Magnetic moments of Mn3Sn3SiO8 (Cmc21)

The starting structure is that of Sn6SiO8 (P63mc), with the Sn on one of its sites replaced by Mn.

Method
VASP relaxed the atoms and the lattice in PBE+U, with PBE PAW potentials (O, Si, Mn_pv, Sn_d), a 520 eV cutoff, Gaussian smearing of 0.05 eV, U = 3.9 eV on Mn d and 4×4×2 k-points along the computed cell's own vectors. r2SCAN was run once at that geometry, with no U, from the same starting spins. The spins are collinear and spin–orbit coupling is left out, so no moment has an orbital part. An atom's moment is the part within a sphere round it, so the atoms' moments needn't add up to the cell's. In a test, such moments on V to Ni lay typically 0.2 to 0.4 μB from measured ordered moments. In a test, a search of spin orders like the one below ended with antiparallel spins for three in four known antiferromagnets, and with parallel ones for seven in eight ferromagnets.

Computing times, on virtual CPUs of a shared Intel Xeon server
Method | k-points | Work | Runs | Total CPU time
PBE+U (VASP) | 4×4×2 | 1 cell of 30 atoms, relaxed | 19 | 19 h
r2SCAN (VASP) | 4×4×2 | 1 cell of 30 atoms, fixed geometry | 1 | 2.5 h
A total includes any relaxation, mostly from another method's geometry, and further runs for band edges, spin states, other properties or references, whose cells and meshes can differ.

A machine-learned potential finds that the relaxed structure, once disturbed, distorts and gains about 32 meV per atom or more. The PBE+U formation energy is against the pure elements, each relaxed by the same method but with no U on Mn. It includes the fitted corrections of Wang et al. (2021) that the Materials Project uses: −0.687 eV for each O and −1.668 eV for each Mn. In a test on known compounds, such values lay typically 0.05 eV per atom from measured enthalpies, and over 0.18 in one case of ten. It doesn't show whether the crystal is stable against other compounds.

Structure
The crystal is orthorhombic, Cmc21 (No. 36), with a = 7.309 Å, b = 12.432 Å, c = 13.018 Å. These and the sites are of the conventional cell, and the computed one has 30 atoms.

Element | Site | Position | Spin moment in PBE+U (μB) | Spin moment in r2SCAN (μB)
O | 8b | 0.2915, 0.1180, 0.0869 | 0.02 | 0.04
O | 4a | 0, 0.5295, 0.4301 | 0.03 | 0.05
O | 4a | 0, 0.3214, 0.3518 | 0.04 | 0.06
O | 8b | 0.3137, 0.2171, 0.4500 | 0.00 | −0.01
O | 4a | 0, 0.1596, 0.5740 | −0.01 | −0.03
O | 4a | 0, 0.6766, 0.2745 | 0.00 | 0.00
Si | 4a | 0, 0.6588, 0.4000 | 0.01 | 0.01
Mn | 8b | 0.1956, 0.3960, 0.4331 | 4.54 | 4.43
Mn | 4a | 0, 0.1852, 0.4231 | −4.51 | −4.38
Sn | 8b | 0.2420, 0.2809, 0.1260 | 0.00 | 0.00
Sn | 4a | 0, 0.5390, 0.1718 | 0.00 | 0.01

Results
Property | Method and value
Net spin moment of the 30-atom cell | PBE+U gives 10.00 μB, r2SCAN gives 10.00 μB
Formation energy | PBE+U gives −1.866 eV/atom
Volume | PBE+U gives 19.71 Å³ per atom

In PBE+U the state given has antiparallel spins that don't cancel, and a gap at the computed k-points. Its spins started with sizes of 5 μB on Mn. The crystal was first relaxed from a start with parallel spins, and two other patterns of signs were then tried at that geometry. The lower lay 14 meV per atom of Mn below the first state, so it was relaxed in its turn and is the one given. The first had parallel spins, with a net moment of 30.00 μB for this cell. An order that wasn't tried may lie lower. The relaxation kept the symmetry of the atoms and their starting spins. Any distortions of under 0.02 Å were then averaged out. The crystal started in the space group P63mc and ended in Cmc21. That change may belong to this one state at 0 K, and need not be seen in a sample.